Sm3Co2In9 (C2/m)

The starting structure is that of Y3Pt2Ga9 (Immm), with Y replaced by Sm, Pt replaced by Co, and Ga replaced by In.

VASP relaxed the atoms and the lattice in PBE, with PBE PAW potentials (Co, In_d, Sm_3), a 520 eV cutoff, Gaussian smearing of 0.1 eV and 6×6×2 k-points along the computed cell's own vectors. The spins are collinear and spin–orbit coupling is left out, so no moment has an orbital part. An atom's moment is the part within a sphere round it, so the atoms' moments needn't add up to the cell's. In a test, such moments on V to Ni lay typically 0.2 to 0.4 μB from measured ordered moments. In a test, a search of spin orders like the one below ended with antiparallel spins for three in four known antiferromagnets, and with parallel ones for seven in eight ferromagnets.

Computing times, on virtual CPUs of a shared Intel Xeon server
Method | k-points | Work | Runs | Total CPU time
PBE (VASP) | 6×6×2 | 1 cell of 28 atoms, relaxed | 11 | 46 h
A total includes any relaxation, mostly from another method's geometry, and further runs for band edges, spin states, other properties or references, whose cells and meshes can differ.

The relaxed crystal lies within 0.1 Å of the higher symmetry Immm. In a test of crystals so near a higher symmetry, about one in twenty had stopped over 1 meV per atom short of its minimum. The 4f electrons of Sm are frozen in the core, as in Sm³⁺, so no computed moment includes theirs. By Hund's rules the free ion has 0.71 μB, from spin and orbit together, and a crystal's field can lower that. The PBE formation energy is against the pure elements, each relaxed by the same method, and has no fitted corrections. In a test on known compounds, such values lay typically 0.05 eV per atom from measured enthalpies, and over 0.18 in one case of ten. It doesn't show whether the crystal is stable against other compounds.

The crystal is monoclinic (C2/m). Its 28-atom cell in JSON:
{"lattice_angstrom": [[4.6393, 0.0, 0.0], [-2.3196, 5.3511, 6.5685], [0.0, -10.717, 13.149]], "species": ["Co", "Co", "Co", "Co", "In", "In", "In", "In", "In", "In", "In", "In", "In", "In", "In", "In", "In", "In", "In", "In", "In", "In", "Sm", "Sm", "Sm", "Sm", "Sm", "Sm"], "fractional": [[0.1668, 0.3336, 0.3338], [0.3332, 0.6664, 0.1662], [0.6668, 0.3336, 0.8338], [0.8332, 0.6664, 0.6662], [0.75, 0.5, 0.25], [0.9957, 0.9914, 0.3606], [0.5043, 0.0086, 0.1394], [0.8603, 0.7207, 0.4952], [0.6397, 0.2793, 0.0048], [0.9228, 0.8455, 0.2094], [0.5772, 0.1545, 0.2906], [0.7091, 0.4181, 0.4226], [0.7909, 0.5819, 0.0774], [0.25, 0.5, 0.75], [0.4957, 0.9914, 0.8606], [0.0043, 0.0086, 0.6394], [0.3603, 0.7207, 0.9952], [0.1397, 0.2793, 0.5048], [0.4228, 0.8455, 0.7094], [0.0772, 0.1545, 0.7906], [0.2091, 0.4181, 0.9226], [0.2909, 0.5819, 0.5774], [0.0, 0.0, 0.0], [0.1553, 0.3105, 0.1556], [0.3447, 0.6895, 0.3444], [0.5, 0.0, 0.5], [0.6553, 0.3105, 0.6556], [0.8447, 0.6895, 0.8444]]}

Spin moments in μB, without the 4f electrons of Sm, in the same order of atoms:
PBE: 1.03 1.03 −1.03 −1.03 0.01 0.00 0.00 0.00 0.00 −0.01 −0.01 −0.01 −0.01 −0.01 0.00 0.00 0.00 0.00 0.01 0.01 0.01 0.01 0.00 −0.04 −0.04 0.00 0.04 0.04

Net spin moment of the 28-atom cell, without the 4f electrons of Sm: PBE gives 0.00 μB
Formation energy: PBE gives −0.240 eV/atom
Volume: PBE gives 23.32 Å³ per atom

In PBE the state given has antiparallel spins that cancel, and no gap or one of under 0.1 eV. Its spins started with sizes of 2.5 μB on Co. The cell was doubled to hold this order. The crystal was first relaxed from a start with parallel spins, and two other patterns of signs were then tried at that geometry. The lower lay 27 meV per atom of Co below the first state, so it was relaxed in its turn and is the one given. The first had parallel spins, with a net moment of 2.13 μB for this cell. An order that wasn't tried may lie lower. The relaxation kept the symmetry of the atoms and their starting spins. Any distortions of under 0.02 Å were then averaged out. The crystal started in the space group Immm and ended in C2/m. That change may belong to this one state at 0 K, and need not be seen in a sample.